Relaxed structures: Rb2AcBiS4

Hydrostatic pressure was applied to Rb2AcBiS4. The atoms and the lattice relaxed at each pressure.

Rb2AcBiS4 (P2/m), relaxed in PBEsol:
{"group": "P2/m", "cell": {"a": 7.372, "b": 4.274, "c": 7.99, "beta": 107.95}, "sites": [["Ac", "1g", 0.5, 0, 0.5], ["Bi", "1f", 0, 0.5, 0.5], ["Rb", "1a", 0, 0, 0], ["Rb", "1e", 0.5, 0.5, 0], ["S", "2m", 0.2251, 0, 0.7028], ["S", "2n", 0.2546, 0.5, 0.294]]}

Rb2AcBiS4 (P2/m), relaxed in r2SCAN+SOC:
{"group": "P2/m", "cell": {"a": 7.45, "b": 4.325, "c": 8.1, "beta": 107.95}, "sites": [["Ac", "1g", 0.5, 0, 0.5], ["Bi", "1f", 0, 0.5, 0.5], ["Rb", "1a", 0, 0, 0], ["Rb", "1e", 0.5, 0.5, 0], ["S", "2m", 0.2252, 0, 0.7024], ["S", "2n", 0.2552, 0.5, 0.2945]]}

Rb2AcBiS4 (P2/m), at 2 GPa, relaxed in r2SCAN:
{"group": "P2/m", "cell": {"a": 7.35, "b": 4.26, "c": 7.947, "beta": 108.01}, "sites": [["Ac", "1g", 0.5, 0, 0.5], ["Bi", "1f", 0, 0.5, 0.5], ["Rb", "1a", 0, 0, 0], ["Rb", "1e", 0.5, 0.5, 0], ["S", "2m", 0.2254, 0, 0.7057], ["S", "2n", 0.2526, 0.5, 0.2905]]}

Rb2AcBiS4 (P2/m), at 2 GPa, relaxed in PBEsol:
{"group": "P2/m", "cell": {"a": 7.276, "b": 4.215, "c": 7.844, "beta": 108.03}, "sites": [["Ac", "1g", 0.5, 0, 0.5], ["Bi", "1f", 0, 0.5, 0.5], ["Rb", "1a", 0, 0, 0], ["Rb", "1e", 0.5, 0.5, 0], ["S", "2m", 0.2264, 0, 0.7069], ["S", "2n", 0.2529, 0.5, 0.2896]]}

Rb2AcBiS4 (P2/m), at 2 GPa, relaxed in r2SCAN+SOC:
{"group": "P2/m", "cell": {"a": 7.35, "b": 4.264, "c": 7.95, "beta": 108.04}, "sites": [["Ac", "1g", 0.5, 0, 0.5], ["Bi", "1f", 0, 0.5, 0.5], ["Rb", "1a", 0, 0, 0], ["Rb", "1e", 0.5, 0.5, 0], ["S", "2m", 0.2264, 0, 0.7063], ["S", "2n", 0.2534, 0.5, 0.2903]]}

Rb2AcBiS4 (P2/m), at 4 GPa, relaxed in r2SCAN:
{"group": "P2/m", "cell": {"a": 7.269, "b": 4.21, "c": 7.829, "beta": 108.06}, "sites": [["Ac", "1g", 0.5, 0, 0.5], ["Bi", "1f", 0, 0.5, 0.5], ["Rb", "1a", 0, 0, 0], ["Rb", "1e", 0.5, 0.5, 0], ["S", "2m", 0.2264, 0, 0.7088], ["S", "2n", 0.2513, 0.5, 0.2872]]}

Rb2AcBiS4 (P2/m), at 4 GPa, relaxed in PBEsol:
{"group": "P2/m", "cell": {"a": 7.197, "b": 4.165, "c": 7.73, "beta": 108.07}, "sites": [["Ac", "1g", 0.5, 0, 0.5], ["Bi", "1f", 0, 0.5, 0.5], ["Rb", "1a", 0, 0, 0], ["Rb", "1e", 0.5, 0.5, 0], ["S", "2m", 0.2275, 0, 0.7102], ["S", "2n", 0.2517, 0.5, 0.2862]]}

Rb2AcBiS4 (P2/m), at 4 GPa, relaxed in r2SCAN+SOC:
{"group": "P2/m", "cell": {"a": 7.268, "b": 4.213, "c": 7.833, "beta": 108.08}, "sites": [["Ac", "1g", 0.5, 0, 0.5], ["Bi", "1f", 0, 0.5, 0.5], ["Rb", "1a", 0, 0, 0], ["Rb", "1e", 0.5, 0.5, 0], ["S", "2m", 0.2273, 0, 0.7094], ["S", "2n", 0.2521, 0.5, 0.2869]]}

Rb2AcBiS4 (P2/m), at 6 GPa, relaxed in r2SCAN:
{"group": "P2/m", "cell": {"a": 7.2, "b": 4.166, "c": 7.732, "beta": 108.08}, "sites": [["Ac", "1g", 0.5, 0, 0.5], ["Bi", "1f", 0, 0.5, 0.5], ["Rb", "1a", 0, 0, 0], ["Rb", "1e", 0.5, 0.5, 0], ["S", "2m", 0.2272, 0, 0.7114], ["S", "2n", 0.2503, 0.5, 0.2844]]}

Rb2AcBiS4 (P2/m), at 6 GPa, relaxed in PBEsol:
{"group": "P2/m", "cell": {"a": 7.129, "b": 4.121, "c": 7.636, "beta": 108.08}, "sites": [["Ac", "1g", 0.5, 0, 0.5], ["Bi", "1f", 0, 0.5, 0.5], ["Rb", "1a", 0, 0, 0], ["Rb", "1e", 0.5, 0.5, 0], ["S", "2m", 0.2284, 0, 0.7129], ["S", "2n", 0.2506, 0.5, 0.2833]]}

Rb2AcBiS4 (P2/m), at 6 GPa, relaxed in r2SCAN+SOC:
{"group": "P2/m", "cell": {"a": 7.197, "b": 4.169, "c": 7.736, "beta": 108.1}, "sites": [["Ac", "1g", 0.5, 0, 0.5], ["Bi", "1f", 0, 0.5, 0.5], ["Rb", "1a", 0, 0, 0], ["Rb", "1e", 0.5, 0.5, 0], ["S", "2m", 0.228, 0, 0.712], ["S", "2n", 0.251, 0.5, 0.2842]]}
